Computed properties of CoNi2Sn6 (I4/mmm)

CoNi2Sn6 was derived from CoNi2Si6 (I4/mmm; itself made from NiSi2 by substitution) by replacing Si by Sn.

PBEsol: plane-wave DFT (GPAW), gave the structure
SevenNet-0: machine-learned potential, relaxed for itself
PW91: plane-wave DFT (VASP), relaxed for itself

Computing times, on virtual CPUs of a shared server
Method | k-points | One run
PBEsol (GPAW) | 7×7×7 | 5 min on 8 CPUs
PW91 (VASP) | 7×7×7 | not given
r2SCAN+rVV10 (VASP) | 7×7×7 | not given
SevenNet-0 | n/a | under 1 s on 1 CPU
One run is the wall time to compute the 9-atom cell from scratch, at fixed geometry with those k-points, plus any analysis of its bands, orbitals and charges, which differs between methods.

The density of states is a broadened average over interpolated bands, and can be 20% or more from the value at the Fermi level itself. The properties listed below are for a state with no moment on Co or Ni.

The crystal is tetragonal (I4/mmm). Its primitive cell in JSON:
{"lattice_angstrom": [[0.0, -4.3559, 0.0], [-4.3559, 0.0, 0.0], [2.1779, -2.1779, -9.2339]], "species": ["Sn", "Sn", "Sn", "Sn", "Sn", "Sn", "Co", "Ni", "Ni"], "fractional": [[0.5821, 0.9179, 0.8358], [0.4179, 0.0821, 0.1642], [0.9179, 0.5821, 0.1642], [0.75, 0.75, 0.5], [0.25, 0.25, 0.5], [0.0821, 0.4179, 0.8358], [0.0, 0.0, 0.0], [0.6672, 0.3328, 0.6656], [0.3328, 0.6672, 0.3344]]}

Property | PBEsol | SevenNet-0 | PW91
Formation energy (eV/atom) | −0.215 | −0.164 | −0.153
Volume per atom (Å³) | 19.47 | 20.59 | 20.57
Bulk modulus (GPa) | n/a | 83 | n/a
Density of states at E_F (states/eV per atom) | 0.40 | n/a | 0.44

It has no band gap in PBEsol.

At 0 K, SevenNet-0 finds no imaginary vibration in a supercell of 36 atoms.